Relaxed structures: Zr4Ru

One point defect at a time was put into Zr4Ru: Zr vacancy; Ru-on-Zr antisite; Ru vacancy. The perfect cell has 25 atoms. Its lattice was held, and the atoms relaxed.

Zr4Ru (I4/m), relaxed in PBEsol:
{"group": "I4/m", "cell": {"a": 7.809, "c": 3.268}, "sites": [["Ru", "2a", 0, 0, 0], ["Zr", "8h", 0.0862, 0.2781, 0.5]]}

A neutral Zr vacancy in Zr4Ru (I4/m), 25-atom cell, relaxed in r2SCAN:
24
Lattice="0 7.9104 0 7.9104 0 0 3.9552 -3.9552 -8.2791" pbc="T T T"
Zr 6.146 3.288 -6.672
Zr 4.572 -1.796 -6.641
Zr 3.307 1.713 -6.646
Zr 9.646 4.586 -6.615
Ru 7.952 0.098 -6.492
Zr 7.249 -2.092 -4.964
Zr 10.104 -0.671 -4.976
Zr 5.726 0.708 -4.983
Zr 8.6 2.226 -4.965
Ru 3.952 3.948 -5.014
Ru 7.907 -0.007 -3.265
Zr 3.294 1.863 -3.315
Zr 6.148 3.284 -3.303
Zr 1.77 4.664 -3.297
Zr 4.645 6.181 -3.314
Ru 3.996 4.053 -1.787
Zr 5.691 0.631 -1.664
Zr 2.191 -0.667 -1.607
Zr 8.527 2.159 -1.638
Zr 7.262 5.668 -1.633
Zr 5.985 3.2 0
Zr 1.938 4.548 0
Zr 4.668 6.053 0
Ru 7.837 7.888 0

A neutral Zr vacancy in Zr4Ru (I4/m), 25-atom cell, relaxed in PBEsol:
24
Lattice="0 7.8085 0 7.8085 0 0 3.9043 -3.9043 -8.1701" pbc="T T T"
Zr 4.543 -1.773 -6.557
Zr 3.257 1.686 -6.555
Zr 6.088 3.247 -6.584
Zr 9.479 4.551 -6.554
Ru 7.846 0.087 -6.421
Zr 7.148 -2.089 -4.898
Zr 9.991 -0.676 -4.912
Zr 5.639 0.698 -4.907
Zr 8.496 2.209 -4.897
Ru 3.899 3.897 -4.947
Zr 3.244 1.816 -3.272
Zr 6.087 3.229 -3.258
Zr 1.735 4.602 -3.263
Zr 4.592 6.114 -3.273
Ru 7.803 -0.007 -3.223
Ru 3.942 3.992 -1.749
Zr 2.184 -0.657 -1.586
Zr 5.575 0.646 -1.616
Zr 8.448 2.131 -1.613
Zr 7.162 5.591 -1.616
Zr 5.957 3.165 0
Zr 1.875 4.502 0
Zr 4.611 5.987 0
Ru 7.723 7.788 0

A neutral Ru-on-Zr antisite in Zr4Ru (I4/m), 25-atom cell, relaxed in r2SCAN:
25
Lattice="0 7.9104 0 7.9104 0 0 3.9552 -3.9552 -8.2791" pbc="T T T"
Zr 4.611 -1.822 -6.659
Zr 6.25 3.317 -6.702
Zr 9.511 4.656 -6.658
Zr 3.309 1.803 -6.64
Ru 7.939 0.029 -6.535
Zr 7.238 -2.072 -4.952
Zr 10.105 -0.645 -4.965
Zr 5.715 0.726 -4.972
Ru 3.939 3.983 -5.005
Zr 8.594 2.194 -4.928
Zr 4.639 6.149 -3.352
Ru 7.895 0.028 -3.274
Zr 3.283 1.883 -3.327
Zr 6.149 3.31 -3.314
Zr 1.76 4.681 -3.307
Ru 3.984 3.984 -1.744
Zr 2.295 -0.638 -1.578
Zr 5.556 0.7 -1.621
Zr 8.567 2.133 -1.62
Zr 7.264 5.758 -1.639
Ru 7.817 0.005 0
Ru 3.314 1.377 0
Zr 6.058 3.251 0
Zr 1.931 4.505 0
Zr 4.664 6.081 0

A neutral Ru-on-Zr antisite in Zr4Ru (I4/m), 25-atom cell, relaxed in PBEsol:
25
Lattice="0 7.8085 0 7.8085 0 0 3.9043 -3.9043 -8.1701" pbc="T T T"
Zr 4.593 -1.77 -6.573
Zr 3.253 1.748 -6.558
Zr 6.165 3.266 -6.594
Zr 9.397 4.6 -6.575
Ru 7.823 0.009 -6.468
Zr 7.143 -2.085 -4.879
Zr 9.985 -0.652 -4.913
Zr 5.645 0.714 -4.91
Zr 8.497 2.192 -4.865
Ru 3.895 3.93 -4.942
Zr 3.239 1.819 -3.291
Zr 6.081 3.252 -3.257
Zr 1.741 4.619 -3.26
Zr 4.593 6.096 -3.305
Ru 7.8 0.026 -3.228
Ru 3.919 3.913 -1.702
Zr 2.26 -0.639 -1.577
Zr 5.493 0.696 -1.595
Zr 8.497 2.134 -1.598
Zr 7.157 5.653 -1.612
Ru 7.736 0.009 0
Ru 3.179 1.423 0
Zr 5.998 3.196 0
Zr 1.861 4.487 0
Zr 4.602 6.027 0

A neutral Ru vacancy in Zr4Ru (I4/m), 25-atom cell, relaxed in r2SCAN:
{"group": "I4/m", "cell": {"a": 7.91, "c": 16.558}, "sites": [["Ru", "4e", 0, 0, 0.2032], ["Ru", "4e", 0, 0, 0.3997], ["Zr", "8h", 0.0743, 0.7207, 0.5], ["Zr", "16i", 0.0846, 0.7211, 0.3013], ["Zr", "16i", 0.0861, 0.7349, 0.0985]]}

A neutral Ru vacancy in Zr4Ru (I4/m), 25-atom cell, relaxed in PBEsol:
{"group": "I4/m", "cell": {"a": 7.809, "c": 16.34}, "sites": [["Ru", "4e", 0, 0, 0.2033], ["Ru", "4e", 0, 0, 0.3995], ["Zr", "8h", 0.0741, 0.7189, 0.5], ["Zr", "16i", 0.0853, 0.7191, 0.3012], ["Zr", "16i", 0.0865, 0.7332, 0.0982]]}
